Tetragonal In2MnSnS4 from first principles

In2MnSnS4 was modelled from Tl2MnSnTe4 (I-42m) by replacing Te by S, then replacing Tl by In.

r2SCAN: meta-GGA DFT (our DFT code), gave the structure
HSE06: hybrid DFT (our DFT code), relaxed for itself
PBEsol: plane-wave DFT (our DFT code), relaxed for itself
PBEsol+U: plane-wave DFT (VASP; U = 4 eV on Mn d), at the r2SCAN geometry

Computing times, on virtual CPUs of a shared Intel Xeon server
Method | k-points | One run
r2SCAN (our DFT code) | 4×3×3 | 1.7 min on 2 CPUs
PBEsol (our DFT code) | 4×3×3 | 1.9 min on 1 CPU
PBEsol+U (VASP) | 4×3×3 | not given
r2SCAN+rVV10 (our DFT code) | 4×3×3 | 57 s on 2 CPUs
r2SCANh (our DFT code) | 3×2×2 | 3.6 min on 2 CPUs
HSE06 (our DFT code) | 3×2×2 | 2.3 min on 2 CPUs
PBEsol+DMFT (w2dynamics) | 6×6×6 | not given
One run is the wall time to compute the 16-atom cell from scratch, at fixed geometry with those k-points, plus any analysis of its bands, orbitals and charges, which differs between methods. Semilocal runs correct the energies, forces and stresses of r2SCANh (our DFT code) and HSE06 (our DFT code) for a coarse k-mesh, and a single run's time leaves them out. DMFT's k-points and times are for primitive cells, which can have fewer atoms, and one run covers its bands and all the iterations of its loop.

A machine-learned potential finds that this structure, once disturbed, distorts and gains at least 24 meV per atom. The formation energy's elemental references include antiferromagnetic fcc Mn and the S8 molecule. The HSE06 k-mesh is coarse, which can put its gap about 0.05 eV off. Bulk In2MnSnS4 was computed with one antiparallel order, which can lower its symmetry. At its relaxed geometry under PBEsol, the parallel order ends about 30 meV per magnetic atom higher, and no other order was tried.

The crystal is tetragonal, I-42m (No. 121), with a = 7.873 Å, c = 6.422 Å. Its sites are Mn 2a (0, 0, 0); Sn 2b (0, 0, 1/2); S 8i (0.164, 0.164, 0.255); In 4c (0, 1/2, 0). Mn has 4 S at 2.45 Å; Sn has 4 S at 2.41 Å.

Property | r2SCAN | HSE06 | PBEsol | PBEsol+U
Band gap (eV) | 0.38 | 0.72 | 0.00 | 0.12
Formation energy (eV/atom) | −0.563 | −0.529 | −0.338 | n/a
Volume per atom (Å³) | 24.88 | 25.29 | 23.08 | n/a
Harmonic-mean electron mass (m_e) | 0.301 | 0.288 | n/a | n/a
Harmonic-mean hole mass (m_e) | 0.61 | 0.55 | n/a | n/a

In r2SCAN the valence edge is mainly S p and In s; the conduction edge is mainly In p. Dynamical mean-field theory (PBEsol+DMFT in w2dynamics; U = 6 eV and J = 0.76 eV on Mn d; a static U of 3 eV on S p) describes the paramagnet at 600 K. Such results depend on U and J, and a gap is typically 0.6 eV off. The paramagnet is an insulator, whose states are 12% Mn d just below the gap and 1% just above. It has a gap of about 0.6 eV and unscreened d moments of up to 4.8 μB.

At 0 K, r2SCAN finds it unstable, with imaginary vibration at the zone centre (down to 51i cm⁻¹).